Magnetic moments of Gd2Au3In5 (P-4m2)

The starting structure is that of Pr2Cu3Ga5 (P-4m2), with Pr replaced by Gd, Cu replaced by Au, and Ga replaced by In.

VASP relaxed the atoms and the lattice in PBE+U, with PBE PAW potentials (In_d, Gd, Au), a 520 eV cutoff, Gaussian smearing of 0.1 eV, U = 6 eV on Gd f and 6×6×1 k-points along the computed cell's own vectors. The spins are collinear and spin–orbit coupling is left out, so no moment has an orbital part. An atom's moment is the part within a sphere round it, so the atoms' moments needn't add up to the cell's. In a test, a search of spin orders like the one below ended with antiparallel spins for three in four known antiferromagnets, and with parallel ones for seven in eight ferromagnets.

Computing times, on virtual CPUs of a shared Intel Xeon server
Method | k-points | Work | Runs | Total CPU time
PBE+U (VASP) | 6×6×1 | 1 cell of 20 atoms, relaxed | 13 | 24 h
A total includes any relaxation, mostly from another method's geometry, and further runs for band edges, spin states, other properties or references, whose cells and meshes can differ.

A machine-learned potential finds that the relaxed structure, once disturbed, distorts and gains about 93 meV per atom or more. The PBE+U formation energy is against the pure elements, each relaxed by the same method, and has no fitted corrections. In a test on known compounds, such values lay typically 0.05 eV per atom from measured enthalpies, and over 0.18 in one case of ten. It doesn't show whether the crystal is stable against other compounds.

Net spin moment of the 20-atom cell: PBE+U gives 0.00 μB
Formation energy: PBE+U gives −0.311 eV/atom
Volume: PBE+U gives 24.88 Å³ per atom

In PBE+U the state given has antiparallel spins that cancel, and no gap or one of under 0.1 eV. Its spins started with sizes of 7 μB on Gd. The cell was doubled to hold this order. The crystal was first relaxed from a start with parallel spins, and two other patterns of signs were then tried at that geometry. The lower lay 2 meV per atom of Gd below the first state, so it was relaxed in its turn and is the one given. The first had parallel spins, with a net moment of 28.93 μB for this cell. So small a difference leaves the true order open. The relaxation kept the symmetry of the atoms and their starting spins. Any distortions of under 0.02 Å were then averaged out.

The crystal is tetragonal (P-4m2). Its 20-atom cell in POSCAR format:
Gd2Au3In5
1.0
4.5848 0 0
0 4.5848 0
0 0 23.6763
In Gd Au
10 4 6
Direct
0 0.5 0.4287
0.5 0 0.1862
0.5 0 0.0713
0 0.5 0.3138
0.5 0.5 0
0 0.5 0.9287
0.5 0 0.6862
0.5 0 0.5713
0 0.5 0.8138
0.5 0.5 0.5
0.5 0 0.3587
0 0.5 0.1413
0.5 0 0.8587
0 0.5 0.6413
0 0 0.25
0 0 0
0.5 0.5 0.25
0 0 0.75
0 0 0.5
0.5 0.5 0.75

Spin moments in μB, in the same order of atoms:
PBE+U: 0.00 −0.01 0.00 −0.01 0.00 0.00 0.01 0.00 0.01 0.00 6.96 6.96 −6.96 −6.96 −0.01 0.00 −0.01 0.01 0.00 0.01